Orthorhombic Ga4ScAl3P8 from first principles

This crystal was built from GaAlN2 (P-4m2; itself made from AlN by substitution) by replacing N by P, then replacing 25% of the Al by Sc in an ordered pattern.

VASP relaxed the cell in PBEsol, with PBE PAW potentials (Al, P, Sc_sv, Ga_d), a 450 eV cutoff, Gaussian smearing of 0.02 eV. That geometry also served for SCAN (GPAW). A copy was also relaxed with the machine-learned potential PET-MAD-S 1.6.

Computing times, on virtual CPUs of a shared server
Method | k-points | One run
PBEsol (VASP) | 4×4×4 | not given
SCAN (GPAW) | 4×4×4 | 19 min on 4 CPUs
PET-MAD-S 1.6 | n/a | under 1 s on 1 CPU
One run is the wall time to compute the 16-atom cell from scratch, at fixed geometry with those k-points, plus any analysis of its bands, orbitals and charges, which differs between methods.

The formation energy's elemental references include orthorhombic P.

The crystal is orthorhombic (Fmm2). Its primitive cell in fractional coordinates:
a, b, c = 5.497, 5.497, 11.724 Å; α, β, γ = 103.55°, 103.55°, 90.03°
P 0.36 0.86 0.7407
P 0.8807 0.3807 0.7407
P 0.0169 0.9917 0.0086
P 0.4917 0.5169 0.0086
P 0.1229 0.6229 0.2536
P 0.6308 0.1308 0.2536
P 0.2521 0.245 0.4971
P 0.745 0.7521 0.4971
Sc 0.6879 0.1879 0.8759
Al 0.1867 0.6867 0.8734
Al 0.8154 0.8154 0.1307
Al 0.3154 0.3154 0.1307
Ga 0.0595 0.0595 0.619
Ga 0.5595 0.5595 0.619
Ga 0.4361 0.9361 0.3722
Ga 0.9395 0.4395 0.379

At 0 K, PET-MAD-S 1.6 finds no imaginary vibration in a supercell of 64 atoms. Its PBEsol energy of mixing from GaAlP2 and GaScP2 in the P-4m2 structure is +19 meV/atom.

Property | PBEsol | PET-MAD-S 1.6 | SCAN
Band gap (eV) | 1.50 | n/a | 1.89
Formation energy (eV/atom) | −0.499 | −0.649 | n/a
Volume per atom (Å³) | 20.89 | 21.12 | n/a
Bulk modulus (GPa) | n/a | 78 | n/a

In PBEsol the gap is direct in this ordered cell; the valence edge is mainly P p.